Relaxed structures: NaSbSe2

Biaxial strain was applied to NaSbSe2 in the (11-20) plane. Positive strain is tensile. The atoms and the rest of the lattice relaxed, so that the only stress is the imposed one.

NaSbSe2 (R-3m), relaxed in HSE06 (our DFT code):
{"group": "R-3m", "cell": {"a": 4.111, "c": 21.162}, "sites": [["Na", "3a", 0, 0, 0], ["Sb", "3b", 0, 0, 0.5], ["Se", "6c", 0, 0, 0.2437]]}

NaSbSe2 (R-3m), relaxed in LDA (GPAW):
{"group": "R-3m", "cell": {"a": 4.048, "c": 20.61}, "sites": [["Na", "3a", 0, 0, 0], ["Sb", "3b", 0, 0, 0.5], ["Se", "6c", 0, 0, 0.2457]]}

NaSbSe2 (R-3m), relaxed in MS0 (VASP):
{"group": "R-3m", "cell": {"a": 4.114, "c": 21.054}, "sites": [["Na", "3a", 0, 0, 0], ["Sb", "3b", 0, 0, 0.5], ["Se", "6c", 0, 0, 0.2448]]}

NaSbSe2 (R-3m), relaxed in PBEsol+D3(BJ) (SIESTA):
{"group": "R-3m", "cell": {"a": 4.073, "c": 20.53}, "sites": [["Na", "3a", 0, 0, 0], ["Sb", "3b", 0, 0, 0.5], ["Se", "6c", 0, 0, 0.2477]]}

NaSbSe2 (R-3m), -1.5% biaxial strain in the (11-20) plane, relaxed in HSE06 (our DFT code):
{"group": "C2/m", "cell": {"a": 7.013, "b": 4.146, "c": 7.331, "beta": 108.59}, "sites": [["Na", "2a", 0, 0, 0], ["Sb", "2d", 0, 0.5, 0.5], ["Se", "4i", 0.2426, 0, 0.7338]]}

NaSbSe2 (R-3m), -1.5% biaxial strain in the (11-20) plane, relaxed in PBEsol (our DFT code):
{"group": "C2/m", "cell": {"a": 6.975, "b": 4.125, "c": 7.277, "beta": 108.63}, "sites": [["Na", "2a", 0, 0, 0], ["Sb", "2d", 0, 0.5, 0.5], ["Se", "4i", 0.2434, 0, 0.7362]]}

NaSbSe2 (R-3m), -1.5% biaxial strain in the (11-20) plane, relaxed in r2SCAN (our DFT code):
{"group": "C2/m", "cell": {"a": 7.032, "b": 4.157, "c": 7.306, "beta": 108.71}, "sites": [["Na", "2a", 0, 0, 0], ["Sb", "2d", 0, 0.5, 0.5], ["Se", "4i", 0.2439, 0, 0.737]]}

NaSbSe2 (R-3m), -1.5% biaxial strain in the (11-20) plane, relaxed in MS0 (VASP):
{"group": "C2/m", "cell": {"a": 7.02, "b": 4.151, "c": 7.297, "beta": 108.7}, "sites": [["Na", "2a", 0, 0, 0], ["Sb", "2d", 0, 0.5, 0.5], ["Se", "4i", 0.2438, 0, 0.737]]}

NaSbSe2 (R-3m), -1.5% biaxial strain in the (11-20) plane, relaxed in PBEsol+D3(BJ) (SIESTA):
{"group": "C2/m", "cell": {"a": 6.949, "b": 4.111, "c": 7.127, "beta": 108.97}, "sites": [["Na", "2a", 0, 0, 0], ["Sb", "2d", 0, 0.5, 0.5], ["Se", "4i", 0.2467, 0, 0.7456]]}

NaSbSe2 (R-3m), -0.75% biaxial strain in the (11-20) plane, relaxed in HSE06 (our DFT code):
{"group": "C2/m", "cell": {"a": 7.066, "b": 4.128, "c": 7.387, "beta": 108.59}, "sites": [["Na", "2a", 0, 0, 0], ["Sb", "2d", 0, 0.5, 0.5], ["Se", "4i", 0.2432, 0, 0.7324]]}

NaSbSe2 (R-3m), -0.75% biaxial strain in the (11-20) plane, relaxed in PBEsol (our DFT code):
{"group": "C2/m", "cell": {"a": 7.028, "b": 4.107, "c": 7.332, "beta": 108.63}, "sites": [["Na", "2a", 0, 0, 0], ["Sb", "2d", 0, 0.5, 0.5], ["Se", "4i", 0.244, 0, 0.7349]]}

NaSbSe2 (R-3m), -0.75% biaxial strain in the (11-20) plane, relaxed in r2SCAN (our DFT code):
{"group": "C2/m", "cell": {"a": 7.086, "b": 4.139, "c": 7.361, "beta": 108.71}, "sites": [["Na", "2a", 0, 0, 0], ["Sb", "2d", 0, 0.5, 0.5], ["Se", "4i", 0.2443, 0, 0.7357]]}

NaSbSe2 (R-3m), -0.75% biaxial strain in the (11-20) plane, relaxed in MS0 (VASP):
{"group": "C2/m", "cell": {"a": 7.073, "b": 4.131, "c": 7.353, "beta": 108.7}, "sites": [["Na", "2a", 0, 0, 0], ["Sb", "2d", 0, 0.5, 0.5], ["Se", "4i", 0.2443, 0, 0.7357]]}

NaSbSe2 (R-3m), -0.75% biaxial strain in the (11-20) plane, relaxed in PBEsol+D3(BJ) (SIESTA):
{"group": "C2/m", "cell": {"a": 7.002, "b": 4.092, "c": 7.182, "beta": 108.97}, "sites": [["Na", "2a", 0, 0, 0], ["Sb", "2d", 0, 0.5, 0.5], ["Se", "4i", 0.2472, 0, 0.7443]]}

NaSbSe2 (R-3m), +0.75% biaxial strain in the (11-20) plane, relaxed in HSE06 (our DFT code):
{"group": "C2/m", "cell": {"a": 7.173, "b": 4.094, "c": 7.499, "beta": 108.59}, "sites": [["Na", "2a", 0, 0, 0], ["Sb", "2d", 0, 0.5, 0.5], ["Se", "4i", 0.2442, 0, 0.7297]]}

NaSbSe2 (R-3m), +0.75% biaxial strain in the (11-20) plane, relaxed in PBEsol (our DFT code):
{"group": "C2/m", "cell": {"a": 7.134, "b": 4.071, "c": 7.443, "beta": 108.63}, "sites": [["Na", "2a", 0, 0, 0], ["Sb", "2d", 0, 0.5, 0.5], ["Se", "4i", 0.245, 0, 0.7321]]}

NaSbSe2 (R-3m), +0.75% biaxial strain in the (11-20) plane, relaxed in r2SCAN (our DFT code):
{"group": "C2/m", "cell": {"a": 7.193, "b": 4.105, "c": 7.472, "beta": 108.71}, "sites": [["Na", "2a", 0, 0, 0], ["Sb", "2d", 0, 0.5, 0.5], ["Se", "4i", 0.2453, 0, 0.733]]}

NaSbSe2 (R-3m), +0.75% biaxial strain in the (11-20) plane, relaxed in MS0 (VASP):
{"group": "C2/m", "cell": {"a": 7.18, "b": 4.096, "c": 7.464, "beta": 108.7}, "sites": [["Na", "2a", 0, 0, 0], ["Sb", "2d", 0, 0.5, 0.5], ["Se", "4i", 0.2454, 0, 0.7331]]}

NaSbSe2 (R-3m), +0.75% biaxial strain in the (11-20) plane, relaxed in PBEsol+D3(BJ) (SIESTA):
{"group": "C2/m", "cell": {"a": 7.108, "b": 4.055, "c": 7.29, "beta": 108.97}, "sites": [["Na", "2a", 0, 0, 0], ["Sb", "2d", 0, 0.5, 0.5], ["Se", "4i", 0.2481, 0, 0.7417]]}

NaSbSe2 (R-3m), +1.5% biaxial strain in the (11-20) plane, relaxed in HSE06 (our DFT code):
{"group": "C2/m", "cell": {"a": 7.227, "b": 4.079, "c": 7.555, "beta": 108.59}, "sites": [["Na", "2a", 0, 0, 0], ["Sb", "2d", 0, 0.5, 0.5], ["Se", "4i", 0.2447, 0, 0.7282]]}

NaSbSe2 (R-3m), +1.5% biaxial strain in the (11-20) plane, relaxed in PBEsol (our DFT code):
{"group": "C2/m", "cell": {"a": 7.187, "b": 4.054, "c": 7.498, "beta": 108.63}, "sites": [["Na", "2a", 0, 0, 0], ["Sb", "2d", 0, 0.5, 0.5], ["Se", "4i", 0.2456, 0, 0.7307]]}

NaSbSe2 (R-3m), +1.5% biaxial strain in the (11-20) plane, relaxed in r2SCAN (our DFT code):
{"group": "C2/m", "cell": {"a": 7.246, "b": 4.089, "c": 7.528, "beta": 108.71}, "sites": [["Na", "2a", 0, 0, 0], ["Sb", "2d", 0, 0.5, 0.5], ["Se", "4i", 0.2457, 0, 0.7316]]}

NaSbSe2 (R-3m), +1.5% biaxial strain in the (11-20) plane, relaxed in LDA (GPAW):
{"group": "C2/m", "cell": {"a": 7.116, "b": 4.012, "c": 7.367, "beta": 108.78}, "sites": [["Na", "2a", 0, 0, 0], ["Sb", "2d", 0, 0.5, 0.5], ["Se", "4i", 0.2467, 0, 0.7341]]}

NaSbSe2 (R-3m), +1.5% biaxial strain in the (11-20) plane, relaxed in MS0 (VASP):
{"group": "C2/m", "cell": {"a": 7.234, "b": 4.08, "c": 7.519, "beta": 108.7}, "sites": [["Na", "2a", 0, 0, 0], ["Sb", "2d", 0, 0.5, 0.5], ["Se", "4i", 0.2459, 0, 0.7317]]}

NaSbSe2 (R-3m), +1.5% biaxial strain in the (11-20) plane, relaxed in PBEsol+D3(BJ) (SIESTA):
{"group": "C2/m", "cell": {"a": 7.161, "b": 4.037, "c": 7.345, "beta": 108.97}, "sites": [["Na", "2a", 0, 0, 0], ["Sb", "2d", 0, 0.5, 0.5], ["Se", "4i", 0.2486, 0, 0.7403]]}

NaSbSe2 (R-3m), +1.5% biaxial strain in the (11-20) plane, other dimensions held, relaxed in HSE06 (our DFT code):
{"group": "C2/m", "cell": {"a": 7.227, "b": 4.111, "c": 7.555, "beta": 108.59}, "sites": [["Na", "2a", 0, 0, 0], ["Sb", "2d", 0, 0.5, 0.5], ["Se", "4i", 0.2438, 0, 0.7276]]}

NaSbSe2 (R-3m), +1.5% biaxial strain in the (11-20) plane, other dimensions held, relaxed in PBEsol (our DFT code):
{"group": "C2/m", "cell": {"a": 7.187, "b": 4.088, "c": 7.498, "beta": 108.63}, "sites": [["Na", "2a", 0, 0, 0], ["Sb", "2d", 0, 0.5, 0.5], ["Se", "4i", 0.2446, 0, 0.7299]]}

NaSbSe2 (R-3m), +1.5% biaxial strain in the (11-20) plane, other dimensions held, relaxed in r2SCAN (our DFT code):
{"group": "C2/m", "cell": {"a": 7.246, "b": 4.122, "c": 7.528, "beta": 108.71}, "sites": [["Na", "2a", 0, 0, 0], ["Sb", "2d", 0, 0.5, 0.5], ["Se", "4i", 0.2449, 0, 0.731]]}

NaSbSe2 (R-3m), +1.5% biaxial strain in the (11-20) plane, other dimensions held, relaxed in MS0 (VASP):
{"group": "C2/m", "cell": {"a": 7.234, "b": 4.115, "c": 7.519, "beta": 108.7}, "sites": [["Na", "2a", 0, 0, 0], ["Sb", "2d", 0, 0.5, 0.5], ["Se", "4i", 0.2449, 0, 0.731]]}

NaSbSe2 (R-3m), +1.5% biaxial strain in the (11-20) plane, other dimensions held, relaxed in PBEsol+D3(BJ) (SIESTA):
{"group": "C2/m", "cell": {"a": 7.161, "b": 4.073, "c": 7.345, "beta": 108.97}, "sites": [["Na", "2a", 0, 0, 0], ["Sb", "2d", 0, 0.5, 0.5], ["Se", "4i", 0.2477, 0, 0.7396]]}
